Relaxed structures: CoRhAl6

In CoRhAl6, one Al atom in 24 (next to 3 Rh) was replaced by Si, Zn or Sn. All runs used one cell of 32 atoms, in which the atoms and the lattice relaxed.

Si substituting for Al (next to 3 Rh) in CoRhAl6 (P-6m2), 1 in 24, relaxed in PBE (VASP):
{"group": "P-6m2", "cell": {"a": 8.424, "c": 7.679}, "sites": [["Al", "1b", 0, 0, 0.5], ["Al", "2h", "1/3", "2/3", 0.1782], ["Al", "2i", "2/3", "1/3", 0.3322], ["Al", "3j", 0.0001, 0.5001, 0], ["Al", "3k", 0.5001, 0.0003, 0.5], ["Al", "6n", 0.1671, 0.3343, 0.3334], ["Al", "6n", 0.3316, 0.1658, 0.1798], ["Co", "1d", "1/3", "2/3", 0.5], ["Co", "3k", 0.3328, 0.1664, 0.5], ["Rh", "1e", "2/3", "1/3", 0], ["Rh", "3j", 0.163, 0.326, 0], ["Si", "1a", 0, 0, 0]]}

Zn substituting for Al (next to 3 Rh) in CoRhAl6 (P-6m2), 1 in 24, relaxed in PBE (VASP):
{"group": "P-6m2", "cell": {"a": 8.444, "c": 7.681}, "sites": [["Al", "1b", 0, 0, 0.5], ["Al", "2h", "1/3", "2/3", 0.1772], ["Al", "2i", "2/3", "1/3", 0.3313], ["Al", "3j", 0.5007, 0.0014, 0], ["Al", "3k", 0.5004, 0.0008, 0.5], ["Al", "6n", 0.1675, 0.3351, 0.3325], ["Al", "6n", 0.3284, 0.1642, 0.1774], ["Co", "1d", "1/3", "2/3", 0.5], ["Co", "3k", 0.3326, 0.1663, 0.5], ["Rh", "1e", "2/3", "1/3", 0], ["Rh", "3j", 0.1704, 0.3407, 0], ["Zn", "1a", 0, 0, 0]]}

Sn substituting for Al (next to 3 Rh) in CoRhAl6 (P-6m2), 1 in 24, relaxed in PBE (VASP):
{"group": "P-6m2", "cell": {"a": 8.525, "c": 7.683}, "sites": [["Al", "1d", "1/3", "2/3", 0.5], ["Al", "2g", 0, 0, 0.3348], ["Al", "2i", "2/3", "1/3", 0.1782], ["Al", "3j", 0.3324, 0.1662, 0], ["Al", "3k", 0.3347, 0.1673, 0.5], ["Al", "6n", 0.1629, 0.3257, 0.1831], ["Al", "6n", 0.5008, 0.0015, 0.332], ["Co", "1f", "2/3", "1/3", 0.5], ["Co", "3k", 0.166, 0.332, 0.5], ["Rh", "1a", 0, 0, 0], ["Rh", "3j", 0.5072, 0.0145, 0], ["Sn", "1c", "1/3", "2/3", 0]]}
